Relaxed structures: Ga4Al4NP7

Shear strain was applied to Ga4Al4NP7 between [001] and [010]. The strain is the decrease of the right angle between them, in hundredths of a radian. Indices refer to the conventional cell of the ordered crystal (Cm). Only the atoms relaxed in the strained cells.

Ga4Al4NP7 (Cm), relaxed in LDA (CP2K):
{"group": "Cm", "cell": {"a": 24.543, "b": 3.757, "c": 6.473, "beta": 94.86}, "sites": [["Al", "2a", 0.0027, 0.5, 0.5043], ["Al", "2a", 0.1256, 0.5, 0.8841], ["Al", "2a", 0.1286, 0, 0.368], ["Al", "2a", 0.369, 0.5, 0.5812], ["Ga", "2a", 0.2499, 0, 0.7487], ["Ga", "2a", 0.2631, 0.5, 0.2555], ["Ga", "2a", 0.3683, 0, 0.153], ["Ga", "2a", 0.4928, 0.5, 0.9966], ["N", "2a", 0.344, 0.5, 0.29], ["P", "2a", 0.0891, 0, 0.0303], ["P", "2a", 0.0981, 0.5, 0.5327], ["P", "2a", 0.2211, 0.5, 0.9172], ["P", "2a", 0.2246, 0, 0.3979], ["P", "2a", 0.3441, 0, 0.7793], ["P", "2a", 0.4637, 0, 0.1658], ["P", "2a", 0.4653, 0.5, 0.6456]]}

Ga4Al4NP7 (Cm), +1.2% shear strain between [001] and [010], relaxed in PBE (Quantum ESPRESSO):
16
Lattice="0.0229 3.821 0 6.5812 0.0395 -0.0002 -1.0784 -1.9169 -12.4227" pbc="T T T"
Ga 5.515 1.946 -12.263
P 3.265 1.927 -11.562
P 0.096 -0.005 -11.531
Ga 0.206 -0.06 -9.159
Al 3.049 1.934 -9.172
P 4.381 0.019 -8.551
N 1.199 1.944 -8.536
Ga 1.141 1.93 -6.525
Ga 4.398 0.033 -6.21
P 2.149 0.018 -5.567
P 5.576 1.942 -5.491
Al 2.157 0.024 -3.187
Al 5.555 1.95 -3.125
P 3.309 1.932 -2.423
P 0.009 -0.002 -2.236
Al 3.323 1.935 -0.057

Ga4Al4NP7 (Cm), +1.2% shear strain between [001] and [010], relaxed in LDA (CP2K):
16
Lattice="0.0226 3.7566 0 6.4732 0.0388 -0.0024 -1.0565 -1.8846 -12.2276" pbc="T T T"
Ga 5.432 1.916 -12.056
P 3.218 1.895 -11.38
P 0.104 -0.003 -11.34
Ga 0.219 -0.017 -9.008
Al 3.002 1.897 -9.026
P 4.325 0.019 -8.417
N 1.17 1.895 -8.412
Ga 1.115 1.889 -6.434
Ga 4.324 0.032 -6.112
P 2.106 0.01 -5.494
P 5.487 1.908 -5.408
Al 2.113 0.019 -3.147
Al 5.472 1.917 -3.074
P 3.255 1.895 -2.4
P 0.01 -0.002 -2.18
Al 3.27 1.903 -0.066

Ga4Al4NP7 (Cm), +2.4% shear strain between [001] and [010], relaxed in PBE (Quantum ESPRESSO):
16
Lattice="0.0459 3.821 0 6.5812 0.079 -0.0002 -1.0899 -1.9233 -12.4227" pbc="T T T"
Ga 5.523 1.981 -12.266
P 3.275 1.942 -11.561
P 0.094 -0.011 -11.534
Ga 0.192 -0.113 -9.166
Al 3.06 1.957 -9.171
P 4.379 0.039 -8.549
N 1.218 1.975 -8.531
Ga 1.157 1.949 -6.524
Ga 4.4 0.065 -6.208
P 2.151 0.036 -5.565
P 5.591 1.974 -5.492
Al 2.159 0.047 -3.186
Al 5.568 1.989 -3.126
P 3.322 1.952 -2.422
P 0.01 -0.005 -2.237
Al 3.334 1.958 -0.056

Ga4Al4NP7 (Cm), +2.4% shear strain between [001] and [010], relaxed in LDA (CP2K):
16
Lattice="0.0451 3.7566 0 6.4732 0.0776 -0.0024 -1.0678 -1.8909 -12.2276" pbc="T T T"
Ga 5.443 1.954 -12.056
P 3.229 1.911 -11.38
P 0.103 -0.005 -11.341
Ga 0.216 -0.033 -9.009
Al 3.013 1.916 -9.026
P 4.324 0.037 -8.417
N 1.182 1.911 -8.411
Ga 1.127 1.901 -6.434
Ga 4.325 0.063 -6.112
P 2.107 0.02 -5.494
P 5.499 1.937 -5.408
Al 2.114 0.038 -3.146
Al 5.483 1.954 -3.074
P 3.266 1.911 -2.4
P 0.01 -0.005 -2.181
Al 3.281 1.927 -0.066

Ga4Al4NP7 (Cm), +3.6% shear strain between [001] and [010], relaxed in PBE (Quantum ESPRESSO):
16
Lattice="0.0688 3.821 0 6.5812 0.1184 -0.0002 -1.1014 -1.9297 -12.4227" pbc="T T T"
Ga 5.531 2.016 -12.27
P 3.285 1.958 -11.56
P 0.091 -0.017 -11.538
Ga 0.174 -0.158 -9.174
Al 3.071 1.981 -9.171
P 4.377 0.06 -8.547
N 1.239 2.003 -8.526
Ga 1.173 1.967 -6.524
Ga 4.403 0.098 -6.206
P 2.155 0.053 -5.562
P 5.606 2.004 -5.492
Al 2.161 0.07 -3.185
Al 5.58 2.027 -3.127
P 3.335 1.972 -2.42
P 0.011 -0.008 -2.239
Al 3.344 1.982 -0.055

Ga4Al4NP7 (Cm), +3.6% shear strain between [001] and [010], relaxed in LDA (CP2K):
16
Lattice="0.0677 3.7566 0 6.4732 0.1164 -0.0024 -1.079 -1.8972 -12.2276" pbc="T T T"
Ga 5.453 1.993 -12.058
P 3.241 1.927 -11.379
P 0.103 -0.007 -11.342
Ga 0.21 -0.046 -9.012
Al 3.023 1.935 -9.026
P 4.323 0.056 -8.416
N 1.196 1.926 -8.41
Ga 1.14 1.912 -6.434
Ga 4.326 0.094 -6.111
P 2.108 0.03 -5.493
P 5.511 1.966 -5.408
Al 2.115 0.057 -3.146
Al 5.495 1.992 -3.074
P 3.278 1.927 -2.399
P 0.011 -0.008 -2.181
Al 3.292 1.951 -0.066
